CaPt (P213)

CaPt was derived from MgPt (P213) by replacing Mg by Ca.

Method
r2SCAN: meta-GGA DFT (VASP), gave the structure
PBEsol: plane-wave DFT (VASP), relaxed for itself
PET-MAD-S 1.6: machine-learned potential, relaxed for itself
LAK: meta-GGA DFT (VASP), at the r2SCAN geometry

Computing times, on virtual CPUs of a shared server
Method | k-points | One run
r2SCAN (VASP) | 8×8×8 | not given
r2SCAN (GPAW) | 8×8×8 | 4.9 min on 8 CPUs
PBEsol (VASP) | 8×8×8 | not given
LAK (VASP) | 8×8×8 | not given
PET-MAD-S 1.6 | n/a | under 1 s on 1 CPU
One run is the wall time to compute the 8-atom cell from scratch, at fixed geometry with those k-points, plus any analysis of its bands, orbitals and charges, which differs between methods.

A machine-learned potential finds that this structure, once disturbed, distorts and gains at least 170 meV per atom. Spin-orbit coupling is left out of the properties listed below, though the crystal holds Pt.

Properties
Property | r2SCAN | PBEsol | PET-MAD-S 1.6 | LAK
Band gap (eV) | 0.04 | 0.00 | n/a | 0.18
Formation energy (eV/atom) | −0.753 | −0.616 | −0.750 | n/a
Volume per atom (Å³) | 21.83 | 20.89 | 21.72 | n/a
Highest TO phonon at Γ (cm⁻¹) | n/a | 228 | 228 | n/a

Stability
At 0 K, PBEsol finds it unstable, with imaginary vibration at the zone centre (down to 28i cm⁻¹).

Structure
Cubic, P213 (No. 198), with a = 5.589 Å
Ca 4a (0.167, 0.333, 0.667)
Pt 4a (0.163, 0.163, 0.163)